Relaxed structures: Pb5STe4

In Pb5STe4, one Pb atom in 15 (next to 6 Te) was replaced by Na or Bi. All runs used one cell of 30 atoms, in which the atoms and the lattice relaxed.

Na substituting for Pb (next to 6 Te) in Pb5STe4 (C2/m), 1 in 15, relaxed in r2SCAN (doubtful: the k-mesh, or the interpolation on it, may be too coarse):
{"group": "C2/m", "cell": {"a": 15.063, "b": 13.597, "c": 11.045, "beta": 119.66}, "sites": [["Na", "2a", 0, 0, 0], ["Pb", "4g", 0, 0.3325, 0], ["Pb", "4i", 0.0925, 0.5, 0.4141], ["Pb", "4i", 0.1926, 0, 0.7856], ["Pb", "8j", 0.0908, 0.1627, 0.4038], ["Pb", "8j", 0.1898, 0.3314, 0.7836], ["S", "2c", 0, 0, 0.5], ["S", "4h", 0, 0.3382, 0.5], ["Te", "4i", 0.1062, 0.5, 0.9079], ["Te", "4i", 0.1929, 0, 0.3056], ["Te", "8j", 0.1056, 0.1664, 0.904], ["Te", "8j", 0.1955, 0.3316, 0.3055]]}

Na substituting for Pb (next to 6 Te) in Pb5STe4 (C2/m), 1 in 15, relaxed in PBEsol (doubtful: the k-mesh, or the interpolation on it, may be too coarse):
{"group": "C2/m", "cell": {"a": 14.861, "b": 13.37, "c": 10.919, "beta": 119.7}, "sites": [["Na", "2a", 0, 0, 0], ["Pb", "4g", 0, 0.3323, 0], ["Pb", "4i", 0.0917, 0.5, 0.4123], ["Pb", "4i", 0.1922, 0, 0.7833], ["Pb", "8j", 0.0889, 0.1644, 0.4042], ["Pb", "8j", 0.1912, 0.332, 0.7833], ["S", "2c", 0, 0, 0.5], ["S", "4h", 0, 0.3334, 0.5], ["Te", "4i", 0.1078, 0.5, 0.9089], ["Te", "4i", 0.1943, 0, 0.3063], ["Te", "8j", 0.1064, 0.1661, 0.9059], ["Te", "8j", 0.1948, 0.3329, 0.3068]]}

Na substituting for Pb (next to 6 Te) in Pb5STe4 (C2/m), 1 in 15, relaxed in HSE06 (doubtful: the k-mesh, or the interpolation on it, may be too coarse):
{"group": "C2/m", "cell": {"a": 15.004, "b": 13.513, "c": 11.069, "beta": 119.64}, "sites": [["Na", "2a", 0, 0, 0], ["Pb", "4g", 0, 0.3325, 0], ["Pb", "4i", 0.0925, 0.5, 0.4147], ["Pb", "4i", 0.1934, 0, 0.7872], ["Pb", "8j", 0.0907, 0.163, 0.4041], ["Pb", "8j", 0.1911, 0.3313, 0.7842], ["S", "2c", 0, 0, 0.5], ["S", "4h", 0, 0.3378, 0.5], ["Te", "4i", 0.1064, 0.5, 0.9088], ["Te", "4i", 0.1932, 0, 0.3065], ["Te", "8j", 0.1053, 0.1672, 0.904], ["Te", "8j", 0.1957, 0.3323, 0.3054]]}

Bi substituting for Pb (next to 6 Te) in Pb5STe4 (C2/m), 1 in 15, relaxed in r2SCAN (doubtful: the k-mesh, or the interpolation on it, may be too coarse):
{"group": "C2/m", "cell": {"a": 14.864, "b": 13.675, "c": 11.184, "beta": 119.37}, "sites": [["Bi", "2a", 0, 0, 0], ["Pb", "4g", 0, 0.3342, 0], ["Pb", "4i", 0.0872, 0.5, 0.4042], ["Pb", "4i", 0.1929, 0, 0.7803], ["Pb", "8j", 0.0878, 0.168, 0.4089], ["Pb", "8j", 0.1935, 0.3339, 0.7811], ["S", "2c", 0, 0, 0.5], ["S", "4h", 0, 0.3311, 0.5], ["Te", "4i", 0.1054, 0.5, 0.9025], ["Te", "4i", 0.1933, 0, 0.3009], ["Te", "8j", 0.1044, 0.1632, 0.9084], ["Te", "8j", 0.1951, 0.3339, 0.3079]]}

Bi substituting for Pb (next to 6 Te) in Pb5STe4 (C2/m), 1 in 15, relaxed in PBEsol (doubtful: the k-mesh, or the interpolation on it, may be too coarse):
{"group": "C2/m", "cell": {"a": 14.645, "b": 13.499, "c": 11.022, "beta": 119.36}, "sites": [["Bi", "2a", 0, 0, 0], ["Pb", "4g", 0, 0.3346, 0], ["Pb", "4i", 0.0857, 0.5, 0.4044], ["Pb", "4i", 0.1933, 0, 0.7794], ["Pb", "8j", 0.0868, 0.1675, 0.408], ["Pb", "8j", 0.1929, 0.3332, 0.7795], ["S", "2c", 0, 0, 0.5], ["S", "4h", 0, 0.333, 0.5], ["Te", "4i", 0.107, 0.5, 0.9044], ["Te", "4i", 0.1924, 0, 0.3029], ["Te", "8j", 0.1061, 0.1638, 0.9092], ["Te", "8j", 0.1946, 0.3335, 0.3085]]}

Bi substituting for Pb (next to 6 Te) in Pb5STe4 (C2/m), 1 in 15, relaxed in HSE06 (doubtful: the k-mesh, or the interpolation on it, may be too coarse):
{"group": "C2/m", "cell": {"a": 15.219, "b": 13.499, "c": 11.016, "beta": 119.71}, "sites": [["Bi", "2a", 0, 0, 0], ["Pb", "4g", 0, 0.3331, 0], ["Pb", "4i", 0.0898, 0.5, 0.4053], ["Pb", "4i", 0.192, 0, 0.7794], ["Pb", "8j", 0.0889, 0.1675, 0.4075], ["Pb", "8j", 0.192, 0.3328, 0.7812], ["S", "2c", 0, 0, 0.5], ["S", "4h", 0, 0.3276, 0.5], ["Te", "4i", 0.1042, 0.5, 0.9013], ["Te", "4i", 0.1915, 0, 0.2968], ["Te", "8j", 0.1064, 0.1633, 0.9092], ["Te", "8j", 0.1943, 0.3348, 0.3084]]}
